Relaxed structures: Ti6PtNiSi8

One point defect at a time was put into Ti6PtNiSi8: Ti vacancy (site 2 of 6); Ti vacancy (site 3 of 6). The perfect cell has 32 atoms. Its lattice was held, and the atoms relaxed.

Ti6PtNiSi8 (Pm), relaxed in PBEsol:
{"group": "Pm", "cell": {"a": 4.919, "b": 3.728, "c": 12.431, "beta": 96.61}, "sites": [["Ni", "1a", 0.023, 0, 0.9501], ["Pt", "1a", 0.1287, 0, 0.4185], ["Si", "1a", 0.5588, 0, 0.9615], ["Si", "1a", 0.6671, 0, 0.4763], ["Si", "1a", 0.8235, 0, 0.2235], ["Si", "1a", 0.9427, 0, 0.7374], ["Si", "1b", 0.1334, 0.5, 0.27], ["Si", "1b", 0.2384, 0.5, 0.7844], ["Si", "1b", 0.2636, 0.5, 0.9972], ["Si", "1b", 0.3776, 0.5, 0.5187], ["Ti", "1a", 0.3266, 0, 0.146], ["Ti", "1a", 0.4347, 0, 0.6614], ["Ti", "1b", 0.6399, 0.5, 0.3372], ["Ti", "1b", 0.7345, 0.5, 0.8405], ["Ti", "1b", 0.8019, 0.5, 0.0851], ["Ti", "1b", 0.9057, 0.5, 0.5922]]}

A neutral Ti vacancy (site 2 of 6) in Ti6PtNiSi8 (Pm), 32-atom cell, relaxed in PBEsol:
31
Lattice="4.9111 -3.7279 0.2782 4.9111 3.7279 0.2782 -4.1806 0 12.1311" pbc="T T T"
Si 3.587 -1.915 0.362
Si 3.587 1.915 0.362
Ti 5.945 -1.889 1.36
Ti 5.945 1.889 1.36
Ti 3.431 0 2.057
Si 1.02 0 2.81
Si 6.132 0 3.049
Si 4.446 -1.863 3.523
Si 4.446 1.863 3.523
Ti 2.019 -1.839 4.292
Ti 2.019 1.839 4.292
Pt -0.368 0 5.073
Pt 4.563 0 5.371
Si 1.958 0 6.016
Si 6.9 0 6.235
Si 3.447 -1.862 6.612
Si 3.447 1.862 6.612
Ti 0.904 -1.886 7.352
Ti 0.904 1.886 7.352
Ti -1.659 0 8.108
Ti 3.26 0 8.394
Si 0.824 0 9.131
Si 5.734 0 9.43
Si -0.562 -1.857 9.745
Si -0.562 1.857 9.745
Ti 1.921 -1.856 10.489
Ti 1.921 1.856 10.489
Si -2.01 0 11.748
Ni 0.485 0 11.702
Ni 5.413 0 11.97
Si 2.845 0 12.158

A neutral Ti vacancy (site 3 of 6) in Ti6PtNiSi8 (Pm), 32-atom cell, relaxed in PBEsol:
31
Lattice="4.9111 -3.7279 0.2782 4.9111 3.7279 0.2782 -4.1806 0 12.1311" pbc="T T T"
Ti 5.723 1.864 1.378
Ti 3.394 -0.012 2.006
Ti 8.305 0.012 2.284
Si 0.988 0.092 2.644
Si 5.899 -0.092 2.922
Si 4.478 -1.864 3.561
Si 4.496 1.864 3.656
Ti 1.989 -1.864 4.24
Ti 2.016 1.864 4.245
Pt -0.251 -0.002 5.195
Pt 4.66 0.002 5.474
Si 2.081 -0.007 5.974
Si 6.992 0.007 6.252
Si 3.524 -1.864 6.617
Si 3.527 1.864 6.629
Ti 1.012 -1.864 7.394
Ti 1.019 1.864 7.375
Ti -1.496 0.002 8.101
Ti 3.415 -0.002 8.379
Si 1.023 0.006 9.156
Si 5.934 -0.006 9.434
Si -0.381 -1.864 9.823
Si -0.385 1.864 9.764
Ti 2.129 -1.864 10.523
Ti 2.102 1.864 10.585
Ni 0.293 0.014 11.477
Ni 5.204 -0.014 11.755
Si -2.49 0.14 12.09
Si -0.815 -1.864 12.279
Si -0.847 1.864 12.293
Si 2.421 -0.14 12.368
